Computed properties of Ti5AuIn4 (P4/mmm)

The starting structure is a calculated one from the Alexandria database (agm003638566).

Method
We optimised the atoms and lattice with plane-wave r2SCAN in our DFT code, keeping the symmetry. We then ran the hybrid HSE06 (our DFT code) on the result. For comparison we relaxed it with PBEsol (our DFT code) and the machine-learned potential PET-MAD-S 1.6.

Computing times, on virtual CPUs of a shared AMD EPYC server
Method | k-points | One run
r2SCAN (our DFT code) | 11×11×2 | 45 s on 1 CPU
r2SCAN (VASP) | 11×11×2 | not given
PBEsol (our DFT code) | 11×11×2 | 48 s on 1 CPU
OFR2 (VASP) | 11×11×2 | not given
r2SCAN+SOC (our DFT code) | 11×11×2 | 66 s on 2 CPUs
HSE06 (our DFT code) | 10×10×2 | 48 s on 6 CPUs
PET-MAD-S 1.6 | n/a | under 1 s on 1 CPU
One run is the wall time to compute the 10-atom cell from scratch, at fixed geometry with those k-points, plus any analysis of its bands, orbitals and charges, which differs between methods.

HSE06 tends to make a metal's bands too wide and its moments too large, so a GGA is often nearer to measurement. The density of states is a broadened average over interpolated bands, and can be 20% or more from the value at the Fermi level itself.

Structure
The crystal is tetragonal (P4/mmm). Its primitive cell in extended XYZ format, in Å:
10
Lattice="2.9679 0 0 0 2.9679 0 0 0 20.9618" pbc="T T T"
Ti 0 0 0
Ti 0 0 4.277
Ti 0 0 16.684
Ti 0 0 8.563
Ti 0 0 12.399
In 1.484 1.484 2.139
In 1.484 1.484 18.822
In 1.484 1.484 6.423
In 1.484 1.484 14.539
Au 1.484 1.484 10.481

Stability
At 0 K, PBEsol finds no imaginary vibration at the zone centre.

Properties
Property | r2SCAN | HSE06 | PBEsol | PET-MAD-S 1.6
Formation energy (eV/atom) | −0.289 | n/a | −0.267 | −0.242
Volume per atom (Å³) | 18.46 | n/a | 17.97 | 18.56
Bulk modulus (GPa) | n/a | n/a | 117 | 97
Density of states at E_F (states/eV per atom) | 0.78 | 0.60 | 0.86 | n/a
Shear modulus (GPa) | n/a | n/a | 60 | 48
Debye temperature from elasticity (K) | n/a | n/a | 341 | 306
Highest phonon at Γ (cm⁻¹) | n/a | n/a | 239 | 231

It has no band gap in r2SCAN, and the states at the Fermi level are mainly Ti d. It has none in HSE06 either.